Relaxed structures: Li2S

In Li2S, every S atom was replaced by Se or Te. Each began in the structure of Li2S, and the atoms and the lattice relaxed within its symmetry.

Li2S (Fm-3m), relaxed in LDA+SOC (VASP):
{"group": "Fm-3m", "cell": {"a": 5.59}, "sites": [["Li", "8c", 0.25, 0.25, 0.25], ["S", "4a", 0, 0, 0]]}

Li2Se (Fm-3m), relaxed in LDA+SOC (VASP):
{"group": "Fm-3m", "cell": {"a": 5.873}, "sites": [["Li", "8c", 0.25, 0.25, 0.25], ["Se", "4a", 0, 0, 0]]}

Li2Te (Fm-3m), relaxed in LDA+SOC (VASP):
{"group": "Fm-3m", "cell": {"a": 6.374}, "sites": [["Li", "8c", 0.25, 0.25, 0.25], ["Te", "4a", 0, 0, 0]]}

Li2Se (Fm-3m), held on the lattice of Li2S, relaxed in PBEsol (Quantum ESPRESSO) (doubtful):
{"group": "Fm-3m", "cell": {"a": 5.655}, "sites": [["Li", "8c", 0.25, 0.25, 0.25], ["Se", "4a", 0, 0, 0]]}

Li2Se (Fm-3m), held on the lattice of Li2S, relaxed in LDA+SOC (VASP):
{"group": "Fm-3m", "cell": {"a": 5.59}, "sites": [["Li", "8c", 0.25, 0.25, 0.25], ["Se", "4a", 0, 0, 0]]}

Li2Se (Fm-3m), held on the lattice of Li2S, relaxed in r2SCAN (GPAW):
{"group": "Fm-3m", "cell": {"a": 5.716}, "sites": [["Li", "8c", 0.25, 0.25, 0.25], ["Se", "4a", 0, 0, 0]]}
